Relaxed structures: Ru4RhCo3

Biaxial strain was applied to Ru4RhCo3 in the (001) plane. Positive strain is tensile. Indices refer to the conventional cell of the ordered crystal (Pmm2). The atoms and the rest of the lattice relaxed, so that the only stress is the imposed one.

Ru4RhCo3 (Pmm2), -2% biaxial strain in the (001) plane, spin-polarized, relaxed in PBEsol (VASP):
{"group": "Pmm2", "cell": {"a": 2.583, "b": 4.032, "c": 9.164}, "sites": [["Co", "1a", 0, 0, 0.4219], ["Co", "1b", 0, 0.5, 0.0823], ["Co", "1c", 0.5, 0, 0.6634], ["Rh", "1c", 0.5, 0, 0.1673], ["Ru", "1a", 0, 0, 0.9188], ["Ru", "1b", 0, 0.5, 0.5821], ["Ru", "1d", 0.5, 0.5, 0.3347], ["Ru", "1d", 0.5, 0.5, 0.8295]]}

Ru4RhCo3 (Pmm2), -1% biaxial strain in the (001) plane, spin-polarized, relaxed in PBEsol (VASP):
{"group": "Pmm2", "cell": {"a": 2.609, "b": 4.073, "c": 9.091}, "sites": [["Co", "1a", 0, 0, 0.4218], ["Co", "1b", 0, 0.5, 0.0827], ["Co", "1c", 0.5, 0, 0.6629], ["Rh", "1c", 0.5, 0, 0.1672], ["Ru", "1a", 0, 0, 0.9178], ["Ru", "1b", 0, 0.5, 0.5825], ["Ru", "1d", 0.5, 0.5, 0.3347], ["Ru", "1d", 0.5, 0.5, 0.8304]]}

Ru4RhCo3 (Pmm2), +1% biaxial strain in the (001) plane, spin-polarized, relaxed in PBEsol (VASP):
{"group": "Pmm2", "cell": {"a": 2.662, "b": 4.155, "c": 8.961}, "sites": [["Co", "1a", 0, 0, 0.4216], ["Co", "1b", 0, 0.5, 0.0835], ["Co", "1c", 0.5, 0, 0.6618], ["Rh", "1c", 0.5, 0, 0.1669], ["Ru", "1a", 0, 0, 0.9161], ["Ru", "1b", 0, 0.5, 0.5834], ["Ru", "1d", 0.5, 0.5, 0.3347], ["Ru", "1d", 0.5, 0.5, 0.8321]]}

Ru4RhCo3 (Pmm2), +2% biaxial strain in the (001) plane, spin-polarized, relaxed in PBEsol (VASP):
{"group": "Pmm2", "cell": {"a": 2.688, "b": 4.196, "c": 8.9}, "sites": [["Co", "1a", 0, 0, 0.4214], ["Co", "1b", 0, 0.5, 0.0839], ["Co", "1c", 0.5, 0, 0.6612], ["Rh", "1c", 0.5, 0, 0.1668], ["Ru", "1a", 0, 0, 0.9153], ["Ru", "1b", 0, 0.5, 0.5839], ["Ru", "1d", 0.5, 0.5, 0.3348], ["Ru", "1d", 0.5, 0.5, 0.8328]]}

Ru4RhCo3 (Pmm2), +2% biaxial strain in the (001) plane, other dimensions held, spin-polarized, relaxed in PBEsol (VASP):
{"group": "Pmm2", "cell": {"a": 2.688, "b": 4.196, "c": 9.024}, "sites": [["Co", "1a", 0, 0, 0.4215], ["Co", "1b", 0, 0.5, 0.0835], ["Co", "1c", 0.5, 0, 0.6617], ["Rh", "1c", 0.5, 0, 0.1667], ["Ru", "1a", 0, 0, 0.916], ["Ru", "1b", 0, 0.5, 0.5835], ["Ru", "1d", 0.5, 0.5, 0.3352], ["Ru", "1d", 0.5, 0.5, 0.8319]]}
